Relaxed structures: Ca10Bi4O3

In Ca10Bi4O3, one O atom in 6 (6-fold site) was replaced by N or Cl. All runs used one cell of 34 atoms, in which the atoms and the lattice relaxed.

Ca10Bi4O3 (I4/mmm), relaxed in PBEsol (our DFT code):
{"group": "I4/mmm", "cell": {"a": 4.729, "c": 36.279}, "sites": [["Bi", "4e", 0, 0, 0.3012], ["Bi", "4e", 0, 0, 0.433], ["Ca", "4c", 0, 0.5, 0], ["Ca", "4e", 0, 0, 0.0676], ["Ca", "4e", 0, 0, 0.2128], ["Ca", "8g", 0, 0.5, 0.1357], ["O", "2a", 0, 0, 0], ["O", "4e", 0, 0, 0.1314]]}

Ca10Bi4O3 (I4/mmm), relaxed in r2SCAN (our DFT code):
{"group": "I4/mmm", "cell": {"a": 4.759, "c": 36.764}, "sites": [["Bi", "4e", 0, 0, 0.3015], ["Bi", "4e", 0, 0, 0.4331], ["Ca", "4c", 0, 0.5, 0], ["Ca", "4e", 0, 0, 0.0675], ["Ca", "4e", 0, 0, 0.2135], ["Ca", "8g", 0, 0.5, 0.1355], ["O", "2a", 0, 0, 0], ["O", "4e", 0, 0, 0.1306]]}

Ca10Bi4O3 (I4/mmm), relaxed in HSE06 (our DFT code):
{"group": "I4/mmm", "cell": {"a": 4.75, "c": 37.355}, "sites": [["Bi", "4e", 0, 0, 0.302], ["Bi", "4e", 0, 0, 0.4333], ["Ca", "4c", 0, 0.5, 0], ["Ca", "4e", 0, 0, 0.0674], ["Ca", "4e", 0, 0, 0.2149], ["Ca", "8g", 0, 0.5, 0.1352], ["O", "2a", 0, 0, 0], ["O", "4e", 0, 0, 0.129]]}

Ca10Bi4O3 (I4/mmm), relaxed in LDA (CP2K):
{"group": "I4/mmm", "cell": {"a": 4.699, "c": 35.317}, "sites": [["Bi", "4e", 0, 0, 0.3007], ["Bi", "4e", 0, 0, 0.4326], ["Ca", "4c", 0, 0.5, 0], ["Ca", "4e", 0, 0, 0.068], ["Ca", "4e", 0, 0, 0.2115], ["Ca", "8g", 0, 0.5, 0.1364], ["O", "2a", 0, 0, 0], ["O", "4e", 0, 0, 0.134]]}

N substituting for O (6-fold site) in Ca10Bi4O3 (I4/mmm), 1 in 6, relaxed in PBEsol (our DFT code):
{"group": "Cmmm", "cell": {"a": 6.731, "b": 35.764, "c": 6.731}, "sites": [["Bi", "4i", 0, 0.3005, 0], ["Bi", "4i", 0, 0.4318, 0], ["Bi", "4j", 0, 0.0682, 0.5], ["Bi", "4j", 0, 0.1994, 0.5], ["Ca", "4i", 0, 0.0671, 0], ["Ca", "4i", 0, 0.2105, 0], ["Ca", "4j", 0, 0.2888, 0.5], ["Ca", "4j", 0, 0.4324, 0.5], ["Ca", "8o", 0.2474, 0, 0.2474], ["Ca", "16r", 0.2497, 0.1362, 0.2496], ["N", "2a", 0, 0, 0], ["O", "2c", 0, 0.5, 0.5], ["O", "4i", 0, 0.1349, 0], ["O", "4j", 0, 0.3666, 0.5]]}

N substituting for O (6-fold site) in Ca10Bi4O3 (I4/mmm), 1 in 6, relaxed in r2SCAN (our DFT code):
{"group": "Cmmm", "cell": {"a": 6.783, "b": 36.099, "c": 6.783}, "sites": [["Bi", "4i", 0, 0.3007, 0], ["Bi", "4i", 0, 0.4318, 0], ["Bi", "4j", 0, 0.0682, 0.5], ["Bi", "4j", 0, 0.1992, 0.5], ["Ca", "4i", 0, 0.067, 0], ["Ca", "4i", 0, 0.2107, 0], ["Ca", "4j", 0, 0.2885, 0.5], ["Ca", "4j", 0, 0.4324, 0.5], ["Ca", "8o", 0.2472, 0, 0.2472], ["Ca", "16r", 0.2497, 0.136, 0.2496], ["N", "2a", 0, 0, 0], ["O", "2c", 0, 0.5, 0.5], ["O", "4i", 0, 0.1346, 0], ["O", "4j", 0, 0.3669, 0.5]]}

N substituting for O (6-fold site) in Ca10Bi4O3 (I4/mmm), 1 in 6, relaxed in HSE06 (our DFT code):
{"group": "Cmmm", "cell": {"a": 6.785, "b": 36.38, "c": 6.785}, "sites": [["Bi", "4i", 0, 0.3008, 0], ["Bi", "4i", 0, 0.4318, 0], ["Bi", "4j", 0, 0.0682, 0.5], ["Bi", "4j", 0, 0.199, 0.5], ["Ca", "4i", 0, 0.0668, 0], ["Ca", "4i", 0, 0.2113, 0], ["Ca", "4j", 0, 0.2878, 0.5], ["Ca", "4j", 0, 0.4325, 0.5], ["Ca", "8o", 0.247, 0, 0.247], ["Ca", "16r", 0.2497, 0.1359, 0.2496], ["N", "2a", 0, 0, 0], ["O", "2c", 0, 0.5, 0.5], ["O", "4i", 0, 0.1337, 0], ["O", "4j", 0, 0.3678, 0.5]]}

N substituting for O (6-fold site) in Ca10Bi4O3 (I4/mmm), 1 in 6, relaxed in LDA (CP2K):
{"group": "Cmmm", "cell": {"a": 6.667, "b": 35.191, "c": 6.667}, "sites": [["Bi", "4i", 0, 0.3004, 0], ["Bi", "4i", 0, 0.4318, 0], ["Bi", "4j", 0, 0.0683, 0.5], ["Bi", "4j", 0, 0.1995, 0.5], ["Ca", "4i", 0, 0.0675, 0], ["Ca", "4i", 0, 0.2107, 0], ["Ca", "4j", 0, 0.2888, 0.5], ["Ca", "4j", 0, 0.4321, 0.5], ["Ca", "8o", 0.2479, 0, 0.2479], ["Ca", "16r", 0.2497, 0.1366, 0.2496], ["N", "2a", 0, 0, 0], ["O", "2c", 0, 0.5, 0.5], ["O", "4i", 0, 0.1358, 0], ["O", "4j", 0, 0.3656, 0.5]]}

Cl substituting for O (6-fold site) in Ca10Bi4O3 (I4/mmm), 1 in 6, relaxed in PBEsol (our DFT code):
34
Lattice="-4.7625 4.7635 0.0275 -4.762 -4.763 -0.0178 2.3628 2.4663 18.8585" pbc="T T T"
Ca -6.941 -0.655 0.036
Ca -4.094 -2.118 0.06
Ca -2.634 0.737 0.093
Ca -5.486 2.191 0.079
O -4.792 0.041 0.468
Ca -4.801 0.046 2.813
Bi -2.401 -2.315 2.911
Ca -0.012 0.063 2.895
Bi -2.412 2.435 2.93
O -0.02 0.051 5.222
Ca -4.759 -2.324 5.334
O -4.788 0.047 5.277
Ca -2.413 0.075 5.336
Ca -7.156 0.022 5.351
Ca -4.81 2.42 5.352
Bi -2.401 -2.342 7.594
Bi -2.402 2.42 7.623
Ca -4.781 0.038 8.019
Ca -0.021 0.037 8.034
Ca -7.161 2.419 10.821
Ca -2.403 2.416 10.842
Bi -4.781 0.036 11.223
Bi -4.783 4.795 11.25
Ca -2.354 0.027 13.492
Ca -4.777 2.36 13.512
O -2.392 2.406 13.536
Ca -0.02 2.452 13.486
Ca -2.443 4.785 13.506
O -7.167 2.403 13.611
Ca -2.375 2.417 15.942
Bi -4.769 0.038 15.951
Ca -7.186 2.39 15.958
Bi -4.784 4.754 15.976
Cl -2.426 -2.262 18.806
